Relaxed structures: CeCo3B2

Biaxial strain was applied to CeCo3B2 in the (0001) plane. Positive strain is tensile. The atoms and the rest of the lattice relaxed, so that the only stress is the imposed one.

CeCo3B2 (P6/mmm), relaxed in r2SCAN (VASP):
{"group": "P6/mmm", "cell": {"a": 5.021, "c": 2.977}, "sites": [["B", "2c", "1/3", "2/3", 0], ["Ce", "1a", 0, 0, 0], ["Co", "3g", 0, 0.5, 0.5]]}

CeCo3B2 (P6/mmm), relaxed in GAM (VASP):
{"group": "P6/mmm", "cell": {"a": 5.003, "c": 2.983}, "sites": [["B", "2c", "1/3", "2/3", 0], ["Ce", "1a", 0, 0, 0], ["Co", "3g", 0, 0.5, 0.5]]}

CeCo3B2 (P6/mmm), +1% biaxial strain in the (0001) plane, relaxed in r2SCAN (VASP):
{"group": "P6/mmm", "cell": {"a": 5.071, "c": 2.943}, "sites": [["B", "2c", "1/3", "2/3", 0], ["Ce", "1a", 0, 0, 0], ["Co", "3g", 0, 0.5, 0.5]]}

CeCo3B2 (P6/mmm), +1% biaxial strain in the (0001) plane, relaxed in PBEsol (VASP):
{"group": "P6/mmm", "cell": {"a": 5.014, "c": 2.962}, "sites": [["B", "2c", "1/3", "2/3", 0], ["Ce", "1a", 0, 0, 0], ["Co", "3g", 0, 0.5, 0.5]]}

CeCo3B2 (P6/mmm), +1% biaxial strain in the (0001) plane, relaxed in GAM (VASP):
{"group": "P6/mmm", "cell": {"a": 5.053, "c": 2.952}, "sites": [["B", "2c", "1/3", "2/3", 0], ["Ce", "1a", 0, 0, 0], ["Co", "3g", 0, 0.5, 0.5]]}

CeCo3B2 (P6/mmm), +2% biaxial strain in the (0001) plane, relaxed in r2SCAN (VASP):
{"group": "P6/mmm", "cell": {"a": 5.121, "c": 2.912}, "sites": [["B", "2c", "1/3", "2/3", 0], ["Ce", "1a", 0, 0, 0], ["Co", "3g", 0, 0.5, 0.5]]}

CeCo3B2 (P6/mmm), +2% biaxial strain in the (0001) plane, relaxed in PBEsol (VASP):
{"group": "P6/mmm", "cell": {"a": 5.063, "c": 2.926}, "sites": [["B", "2c", "1/3", "2/3", 0], ["Ce", "1a", 0, 0, 0], ["Co", "3g", 0, 0.5, 0.5]]}

CeCo3B2 (P6/mmm), +2% biaxial strain in the (0001) plane, relaxed in GAM (VASP):
{"group": "P6/mmm", "cell": {"a": 5.103, "c": 2.92}, "sites": [["B", "2c", "1/3", "2/3", 0], ["Ce", "1a", 0, 0, 0], ["Co", "3g", 0, 0.5, 0.5]]}

CeCo3B2 (P6/mmm), +3% biaxial strain in the (0001) plane, relaxed in r2SCAN (VASP):
{"group": "P6/mmm", "cell": {"a": 5.171, "c": 2.878}, "sites": [["B", "2c", "1/3", "2/3", 0], ["Ce", "1a", 0, 0, 0], ["Co", "3g", 0, 0.5, 0.5]]}

CeCo3B2 (P6/mmm), +3% biaxial strain in the (0001) plane, relaxed in PBEsol (VASP):
{"group": "P6/mmm", "cell": {"a": 5.113, "c": 2.888}, "sites": [["B", "2c", "1/3", "2/3", 0], ["Ce", "1a", 0, 0, 0], ["Co", "3g", 0, 0.5, 0.5]]}

CeCo3B2 (P6/mmm), +3% biaxial strain in the (0001) plane, relaxed in GAM (VASP):
{"group": "P6/mmm", "cell": {"a": 5.153, "c": 2.89}, "sites": [["B", "2c", "1/3", "2/3", 0], ["Ce", "1a", 0, 0, 0], ["Co", "3g", 0, 0.5, 0.5]]}

CeCo3B2 (P6/mmm), +3% biaxial strain in the (0001) plane, other dimensions held, relaxed in r2SCAN (VASP):
{"group": "P6/mmm", "cell": {"a": 5.171, "c": 2.977}, "sites": [["B", "2c", "1/3", "2/3", 0], ["Ce", "1a", 0, 0, 0], ["Co", "3g", 0, 0.5, 0.5]]}

CeCo3B2 (P6/mmm), +3% biaxial strain in the (0001) plane, other dimensions held, relaxed in PBEsol (VASP):
{"group": "P6/mmm", "cell": {"a": 5.113, "c": 2.995}, "sites": [["B", "2c", "1/3", "2/3", 0], ["Ce", "1a", 0, 0, 0], ["Co", "3g", 0, 0.5, 0.5]]}

CeCo3B2 (P6/mmm), +3% biaxial strain in the (0001) plane, other dimensions held, relaxed in GAM (VASP):
{"group": "P6/mmm", "cell": {"a": 5.153, "c": 2.983}, "sites": [["B", "2c", "1/3", "2/3", 0], ["Ce", "1a", 0, 0, 0], ["Co", "3g", 0, 0.5, 0.5]]}
